TlAlTi2S6 (Pmm2)

TlAlTi2S6 was built from TlGaTi2S6 (Pmm2; itself made from PbTiO3 by substitution) by replacing Ga by Al.

The geometry is from PBEsol (Quantum ESPRESSO, 50 Ry cutoff) under symmetry constraints. Single-point runs followed with G0W0@PBEsol (VASP). Values from the machine-learned potential PET-OMat-S follow a separate relaxation.

Computing times, on virtual CPUs of a shared server
Method | k-points | One run
PBEsol (Quantum ESPRESSO) | 6×3×5 | 2 min on 8 CPUs
r2SCAN (GPAW) | 6×3×5 | not given
PBE0 (VASP) | 3×2×3 | not given
G0W0@PBEsol (VASP) | 3×1×3 | not given
PET-OMat-S | n/a | under 1 s on 1 CPU
One run is the wall time to compute the 10-atom cell from scratch, at fixed geometry with those k-points, plus any analysis of its bands, orbitals and charges, which differs between methods.

The G0W0@PBEsol k-mesh misses a band edge, which was reached by a step of 0.25 eV along the PBEsol bands. Spin-orbit coupling is left out of the properties listed below, though the crystal holds Tl. The formation energy's elemental references include the S8 molecule.

Band gap (eV): PBEsol gives 0.80, G0W0@PBEsol gives 2.15
Formation energy (eV/atom): PBEsol gives −0.889, PET-OMat-S gives −0.892
Volume per atom (Å³): PBEsol gives 24.07, PET-OMat-S gives 27.17
Bulk modulus (GPa): PET-OMat-S gives 18
Harmonic-mean hole mass (m_e): PBEsol gives 0.75
Shear modulus (GPa): PET-OMat-S gives 10

In PBEsol the gap is indirect; the valence edge is mainly S p; the conduction edge is mainly Ti d. Local-orbital PBE in the program CP2K disagrees on the harmonic-mean hole mass, giving 2.01 m_e.

At 0 K, local-orbital PBE in the program CP2K finds no imaginary vibration at the zone centre.

The crystal is orthorhombic (Pmm2). Its primitive cell in fractional coordinates:
a, b, c = 4.688, 9.217, 5.57 Å; α, β, γ = 90°, 90°, 90°
S 0.5 0 0.5295
S 0 0.2643 0.5337
S 0.5 0.2384 0.0341
S 0.5 0.5 0.585
S 0 0.7357 0.5337
S 0.5 0.7616 0.0341
Ti 0.5 0.2397 0.4135
Ti 0.5 0.7603 0.4135
Al 0 0.5 0.5975
Tl 0 0 0.9451